Relaxed structures: CsKNa2Te2

One point defect at a time was put into CsKNa2Te2: K vacancy; K interstitial; Ne interstitial. The perfect cell has 24 atoms. Its lattice was held, and the atoms relaxed.

A neutral K vacancy in CsKNa2Te2 (P4mm), 24-atom cell, spin-polarized, relaxed in r2SCAN (VASP):
{"group": "I4mm", "cell": {"a": 10.417, "c": 16.895}, "sites": [["Cs", "8c", 0.244, 0.244, 0.7535], ["K", "2a", 0, 0, 0.4106], ["K", "4b", 0, 0.5, 0.407], ["Na", "8d", 0, 0.2407, 0.0714], ["Na", "8d", 0, 0.2542, 0.5763], ["Te", "2a", 0, 0, 0.1867], ["Te", "2a", 0, 0, 0.6692], ["Te", "4b", 0, 0.5, 0.1806], ["Te", "8c", 0.2446, 0.2446, 0.4744]]}

A neutral K vacancy in CsKNa2Te2 (P4mm), 24-atom cell, spin-polarized, relaxed in PBEsol (VASP):
{"group": "I4mm", "cell": {"a": 10.282, "c": 16.818}, "sites": [["Cs", "8c", 0.2441, 0.2441, 0.7537], ["K", "2a", 0, 0, 0.41], ["K", "4b", 0, 0.5, 0.406], ["Na", "8d", 0, 0.2415, 0.0715], ["Na", "8d", 0, 0.2525, 0.5765], ["Te", "2a", 0, 0, 0.1881], ["Te", "2a", 0, 0, 0.6741], ["Te", "4b", 0, 0.5, 0.1826], ["Te", "8c", 0.2441, 0.2441, 0.4721]]}

A neutral K interstitial in CsKNa2Te2 (P4mm), 24-atom cell, relaxed in r2SCAN (VASP):
25
Lattice="10.4171 0 0 0 10.4171 0 -5.2085 5.2085 8.4476" pbc="T T T"
Cs 0.062 5.209 0.044
Cs 5.147 5.209 0.044
K 7.813 10.417 1.44
K 2.604 2.649 2.617
K 2.604 7.768 2.617
K 7.813 3.076 2.816
K 7.813 7.341 2.816
Te 0.054 10.417 3.648
Te 5.154 10.417 3.648
Te 0.056 5.209 3.829
Te 5.152 5.209 3.829
Na -2.604 10.417 5.353
Na -2.604 5.209 5.505
Na 0.068 7.863 5.485
Na 5.141 7.863 5.485
Na 2.604 10.417 5.548
Na 0.068 12.972 5.485
Na 5.141 12.972 5.485
Na 2.604 5.209 5.613
Te -2.604 7.89 7.12
Te -2.604 12.944 7.12
Te 2.604 7.779 7.452
Te 2.604 13.055 7.452
Cs -4.852 5.209 8.293
Cs -0.357 5.209 8.293

A neutral K interstitial in CsKNa2Te2 (P4mm), 24-atom cell, relaxed in PBEsol (VASP):
25
Lattice="10.2816 0 0 0 10.2816 0 -5.1408 5.1408 8.4089" pbc="T T T"
Cs 0.064 5.141 0.047
Cs 5.077 5.141 0.047
K 7.711 10.282 1.438
K 2.57 2.614 2.587
K 2.57 7.668 2.587
K 7.711 3.055 2.771
K 7.711 7.226 2.771
Te 0.064 10.282 3.591
Te 5.077 10.282 3.591
Te 0.065 5.141 3.776
Te 5.076 5.141 3.776
Na -2.57 10.282 5.315
Na -2.57 5.141 5.477
Na 0.072 7.765 5.467
Na 5.069 7.765 5.467
Na 2.57 10.282 5.525
Na 0.072 12.798 5.467
Na 5.069 12.798 5.467
Na 2.57 5.141 5.606
Te -2.57 7.792 7.139
Te -2.57 12.771 7.139
Te 2.57 7.683 7.468
Te 2.57 12.88 7.468
Cs -4.787 5.141 8.257
Cs -0.354 5.141 8.257

A neutral Ne interstitial in CsKNa2Te2 (P4mm), 24-atom cell, relaxed in r2SCAN (VASP):
25
Lattice="10.4171 0 0 0 10.4171 0 -5.2085 5.2085 8.4476" pbc="T T T"
Ne 7.813 10.417 1.46
K 2.604 2.595 2.654
K 7.813 2.674 2.664
K 7.813 7.744 2.664
K 2.604 7.822 2.654
Te 0.004 5.209 3.746
Te 5.205 5.209 3.746
Te 0.047 10.417 3.761
Te 5.161 10.417 3.761
Na -2.604 5.209 5.498
Na 2.604 5.209 5.526
Na 0.02 7.818 5.512
Na 5.188 7.818 5.512
Na -2.604 10.417 5.472
Na 2.604 10.417 5.536
Na 0.02 13.016 5.512
Na 5.188 13.016 5.512
Te -2.604 7.826 7.237
Te -2.604 13.008 7.237
Te 2.604 7.81 7.285
Te 2.604 13.024 7.285
Cs -5.126 5.209 8.416
Cs -0.082 5.209 8.416
Cs -5.201 10.417 8.435
Cs -0.008 10.417 8.435

A neutral Ne interstitial in CsKNa2Te2 (P4mm), 24-atom cell, relaxed in PBEsol (VASP):
25
Lattice="10.2816 0 0 0 10.2816 0 -5.1408 5.1408 8.4089" pbc="T T T"
Ne 7.711 10.282 1.467
K 2.57 2.557 2.623
K 7.711 2.683 2.633
K 7.711 7.598 2.633
K 2.57 7.725 2.623
Te 0.006 5.141 3.699
Te 5.134 5.141 3.699
Te 0.06 10.282 3.706
Te 5.08 10.282 3.706
Na -2.57 10.282 5.424
Na -2.57 5.141 5.479
Na 2.57 5.141 5.519
Na 0.023 7.724 5.485
Na 5.118 7.724 5.485
Na 2.57 10.282 5.524
Na 0.023 12.839 5.485
Na 5.118 12.839 5.485
Te -2.57 7.73 7.238
Te -2.57 12.834 7.238
Te 2.57 7.713 7.299
Te 2.57 12.851 7.299
Cs -5.05 5.141 8.381
Cs -0.091 5.141 8.381
Cs -5.125 10.282 8.403
Cs -0.016 10.282 8.403
